Monoclinic Ho4CrAs9 from first principles

The starting structure is that of Pr4MnSb9 (C2/m), with Pr replaced by Ho, Mn replaced by Cr, and Sb replaced by As.

Method
VASP relaxed the atoms and the lattice in PBE, with PBE PAW potentials (Cr_pv, As, Ho_3), a 520 eV cutoff, Gaussian smearing of 0.1 eV and 7×7×2 k-points along the computed cell's own vectors. The spins are collinear and spin–orbit coupling is left out, so no moment has an orbital part. An atom's moment is the part within a sphere round it, so the atoms' moments needn't add up to the cell's. In a test, such moments on V to Ni lay typically 0.2 to 0.4 μB from measured ordered moments. In a test, a search of spin orders like the one below ended with antiparallel spins for three in four known antiferromagnets, and with parallel ones for seven in eight ferromagnets.

Computing times, on virtual CPUs of a shared Intel Xeon server
Method | k-points | Work | Runs | Total CPU time
PBE (VASP) | 7×7×2 | 1 cell of 28 atoms, relaxed | 3 | 10 h
A total includes any relaxation, mostly from another method's geometry, and further runs for band edges, spin states, other properties or references, whose cells and meshes can differ.

The 4f electrons of Ho are frozen in the core, as in Ho³⁺, so no computed moment includes theirs. By Hund's rules the free ion has 10 μB, from spin and orbit together, and a crystal's field can lower that. The PBE formation energy is against the pure elements, each relaxed by the same method, and has no fitted corrections. In a test on known compounds, such values lay typically 0.05 eV per atom from measured enthalpies, and over 0.18 in one case of ten. It doesn't show whether the crystal is stable against other compounds.

Structure
The crystal is monoclinic, C2/m (No. 12), with a = 21.923 Å, b = 3.786 Å, c = 14.316 Å, β = 98.3°. These and the sites are of the conventional cell, and the computed one has 28 atoms.

Element | Site | Position | Spin moment in PBE, without the 4f electrons of Ho (μB)
Cr | 4i | 0.2748, 0, 0.1287 | 2.92
As | 4i | 0.0704, 0, 0.6128 | 0.01
As | 2d | 0, 1/2, 1/2 | −0.01
As | 4i | 0.1930, 0, 0.3347 | 0.01
As | 4i | 0.4093, 0, 0.0187 | 0.00
As | 2a | 0, 0, 0 | −0.01
As | 4i | 0.3632, 0, 0.2763 | −0.02
As | 4i | 0.3312, 0, 0.5447 | −0.02
As | 4i | 0.7163, 0, 0.1983 | −0.06
As | 4i | 0.8080, 0, 0.0220 | −0.09
As | 4i | 0.5404, 0, 0.2372 | 0.00
Ho | 4i | 0.0671, 0, 0.3917 | 0.00
Ho | 4i | 0.0582, 0, 0.8191 | −0.01
Ho | 4i | 0.1128, 0, 0.1432 | −0.01
Ho | 4i | 0.2049, 0, 0.6138 | 0.00

Results
Net spin moment of the 28-atom cell, without the 4f electrons of Ho: PBE gives 5.72 μB
Formation energy: PBE gives −0.826 eV/atom
Volume: PBE gives 21.00 Å³ per atom

In PBE the state given has parallel spins, and no gap or one of under 0.1 eV. Its spins started with sizes of 3 μB on Cr. The crystal was first relaxed from a start with parallel spins, and one other pattern of signs was then tried at that geometry. The first state is the one given. The other had antiparallel spins that cancel, and lay 76 meV per atom of Cr above it. An order that wasn't tried may lie lower. The relaxation kept the symmetry of the atoms and their starting spins. Any distortions of under 0.02 Å were then averaged out.